Relaxed structures: LuIn2GaO6

In LuIn2GaO6, one O atom in 24 (site 1 of 2) was replaced by N, F or Cl. All runs used one cell of 40 atoms, in which the atoms and the lattice relaxed.

LuIn2GaO6 (R3), relaxed in PBE:
{"group": "R3", "cell": {"a": 5.464, "c": 14.602}, "sites": [["Ga", "3a", 0, 0, 0.1495], ["In", "3a", 0, 0, 0.3617], ["In", "3a", 0, 0, 0.8566], ["Lu", "3a", 0, 0, 0.6422], ["O", "9b", 0.0036, 0.2878, 0.2453], ["O", "9b", 0.0079, 0.6375, 0.4181]]}

N substituting for O (site 1 of 2) in LuIn2GaO6 (R3), 1 in 24, spin-polarized, relaxed in PBE:
40
Lattice="5.4782 3.1664 -4.8763 -5.4564 3.1553 -4.859 -0.0012 6.3343 4.8758" pbc="T T T"
Ga 0.002 6.311 -7.556
O -0.785 4.967 -6.168
O -0.748 7.701 -6.168
O 1.572 6.306 -6.141
Lu -2.702 4.685 -5.222
Lu 2.759 4.747 -5.227
Lu -0.001 9.489 -5.216
In 0.033 6.331 -4.452
O -1.77 3.306 -3.629
O 3.705 3.345 -3.639
O -4.44 4.574 -3.632
O 1.06 4.587 -3.626
N -1.966 6.331 -3.585
O 3.484 6.294 -3.641
O 1.002 8.101 -3.626
O -1.686 9.395 -3.616
O 0.747 11.039 -3.623
Ga -0.005 3.162 -2.691
Ga -2.719 7.943 -2.677
Ga 2.755 7.907 -2.688
In -2.77 4.739 -2.093
In 2.738 4.744 -2.096
In 0.026 9.494 -2.092
O -0.784 1.824 -1.287
O -0.767 4.538 -1.319
O 1.945 6.564 -1.29
O -1.151 7.91 -1.258
O 4.306 7.906 -1.292
O -3.494 9.262 -1.285
O 1.989 9.288 -1.281
O 1.598 3.149 -1.231
O -3.535 6.552 -1.24
Lu 0.009 6.322 -0.363
In 0.016 3.161 0.421
In -2.735 7.879 0.429
In 2.732 7.933 0.41
O 0.955 4.936 1.236
O -1.685 6.182 1.242
O 0.735 7.882 1.25
In -0.01 6.337 2.772

F substituting for O (site 1 of 2) in LuIn2GaO6 (R3), 1 in 24, relaxed in PBE:
40
Lattice="5.4972 3.1574 -4.8963 -5.4714 3.1697 -4.8592 -0.0235 6.3719 4.9068" pbc="T T T"
Ga 0.012 6.319 -7.594
O 1.608 6.227 -6.195
O -0.796 4.979 -6.141
O -0.719 7.699 -6.144
Lu -2.749 4.711 -5.25
Lu 2.805 4.69 -5.219
Lu 0.015 9.529 -5.225
In 0.149 6.325 -4.532
F -1.98 6.337 -3.692
O 3.735 3.325 -3.641
O -1.77 3.401 -3.618
O -4.4 4.631 -3.6
O 1.07 4.596 -3.63
O 3.479 6.293 -3.641
O 0.985 8.109 -3.645
O -1.721 9.37 -3.596
O 0.712 11.063 -3.621
Ga 0.012 3.186 -2.684
Ga 2.738 7.908 -2.679
Ga -2.824 8.09 -2.547
In 2.758 4.759 -2.08
In 0.002 9.532 -2.073
In -2.774 4.708 -2.012
O -0.796 1.846 -1.29
O 1.584 3.165 -1.253
O -0.769 4.582 -1.301
O -3.543 6.59 -1.323
O 1.927 6.579 -1.289
O -1.22 7.938 -1.275
O 4.299 7.91 -1.286
O 1.975 9.303 -1.28
O -3.585 9.333 -1.216
Lu -0.015 6.373 -0.357
In 0.009 3.2 0.446
In 2.716 7.928 0.43
In -2.746 7.953 0.53
O 0.972 4.982 1.256
O -1.722 6.199 1.251
O 0.692 7.925 1.26
In -0.08 6.388 2.782

Cl substituting for O (site 1 of 2) in LuIn2GaO6 (R3), 1 in 24, relaxed in PBE:
40
Lattice="5.5439 3.143 -4.9574 -5.4412 3.1646 -4.8279 -0.0699 6.4799 5.0046" pbc="T T T"
Ga 0.076 6.305 -7.65
O 1.72 6.17 -6.278
O -0.734 4.991 -6.16
O -0.603 7.753 -6.191
Lu -2.712 4.647 -5.303
Lu 2.912 4.634 -5.248
Lu 0.05 9.574 -5.175
In 0.389 6.337 -4.615
O 3.777 3.297 -3.688
O 1.139 4.572 -3.651
O 3.495 6.305 -3.669
Cl -1.891 6.543 -3.66
O -1.748 3.406 -3.603
O -4.367 4.641 -3.58
O 1.026 8.152 -3.62
O 0.73 11.131 -3.558
O -1.738 9.514 -3.448
Ga 0.043 3.18 -2.695
Ga 2.749 7.927 -2.657
Ga -2.895 8.263 -2.366
In 2.792 4.779 -2.09
In 0.003 9.638 -1.989
In -2.785 4.734 -1.939
O -0.784 1.845 -1.305
O 1.598 3.171 -1.271
O 1.914 6.601 -1.269
O 4.277 7.957 -1.267
O -0.763 4.617 -1.24
O -3.566 6.644 -1.194
O 1.98 9.377 -1.224
O -1.257 8.094 -1.109
O -3.698 9.4 -1.056
Lu -0.037 6.443 -0.308
In 0.016 3.25 0.474
In 2.686 8.007 0.462
In -2.765 8.039 0.694
O 0.906 5.078 1.333
O -1.767 6.252 1.324
O 0.668 8.003 1.335
In -0.181 6.476 2.841
